Relaxed structures: Cu2HgSnS2Se2

In Cu2HgSnS2Se2, every Hg atom was replaced by Mg or Zn. Each began in the structure of Cu2HgSnS2Se2, and the atoms and the lattice relaxed within its symmetry.

Cu2HgSnS2Se2 (C2), relaxed in PBEsol (VASP):
{"group": "C2", "cell": {"a": 12.479, "b": 5.669, "c": 5.69, "beta": 116.66}, "sites": [["Cu", "4c", 0.2499, 0.9983, 0.2787], ["Hg", "2a", 0, 0.4954, 0], ["S", "4c", 0.1403, 0.2452, 0.3964], ["Se", "4c", 0.1463, 0.7592, 0.8883], ["Sn", "2b", 0, 0.0121, 0.5]]}

Cu2HgSnS2Se2 (C2), relaxed in GAM (VASP):
{"group": "C2", "cell": {"a": 12.89, "b": 5.889, "c": 5.934, "beta": 116.76}, "sites": [["Cu", "4c", 0.249, 0.4974, 0.7101], ["Hg", "2a", 0, 0.5029, 0], ["S", "4c", 0.1343, 0.2372, 0.3972], ["Se", "4c", 0.1418, 0.7648, 0.8774], ["Sn", "2b", 0, 0.0114, 0.5]]}

Cu2MgSnS2Se2 (C2), relaxed in PBEsol (VASP):
{"group": "C2", "cell": {"a": 12.367, "b": 5.621, "c": 5.643, "beta": 116.85}, "sites": [["Cu", "4c", 0.2499, 0.5016, 0.7213], ["Mg", "2a", 0, 0.4884, 0], ["S", "4c", 0.1361, 0.2521, 0.3867], ["Se", "4c", 0.1419, 0.7531, 0.8914], ["Sn", "2b", 0, 0.0111, 0.5]]}

Cu2MgSnS2Se2 (C2), relaxed in GAM (VASP):
{"group": "C2", "cell": {"a": 12.805, "b": 5.762, "c": 5.796, "beta": 116.57}, "sites": [["Cu", "4c", 0.2493, 0.5038, 0.7136], ["Mg", "2a", 0, 0.4855, 0], ["S", "4c", 0.1281, 0.2504, 0.3813], ["Se", "4c", 0.1353, 0.7546, 0.8839], ["Sn", "2b", 0, 0.0099, 0.5]]}

Cu2ZnSnS2Se2 (C2), relaxed in r2SCAN (VASP):
{"group": "C2", "cell": {"a": 12.435, "b": 5.536, "c": 5.55, "beta": 116.4}, "sites": [["Cu", "4c", 0.2496, 0.5036, 0.7204], ["S", "4c", 0.1309, 0.2598, 0.3734], ["Se", "4c", 0.1363, 0.7436, 0.8952], ["Sn", "2b", 0, 0.0108, 0.5], ["Zn", "2a", 0, 0.4881, 0]]}

Cu2ZnSnS2Se2 (C2), relaxed in PBEsol (VASP):
{"group": "C2", "cell": {"a": 12.339, "b": 5.508, "c": 5.526, "beta": 116.48}, "sites": [["Cu", "4c", 0.2498, 0.5029, 0.721], ["S", "4c", 0.1327, 0.2615, 0.3731], ["Se", "4c", 0.1382, 0.7421, 0.8981], ["Sn", "2b", 0, 0.0117, 0.5], ["Zn", "2a", 0, 0.4884, 0]]}

Cu2ZnSnS2Se2 (C2), relaxed in GAM (VASP):
{"group": "C2", "cell": {"a": 12.81, "b": 5.678, "c": 5.705, "beta": 116.23}, "sites": [["Cu", "4c", 0.2493, 0.5036, 0.7139], ["S", "4c", 0.1267, 0.2554, 0.3735], ["Se", "4c", 0.1336, 0.7477, 0.8885], ["Sn", "2b", 0, 0.0109, 0.5], ["Zn", "2a", 0, 0.4887, 0]]}
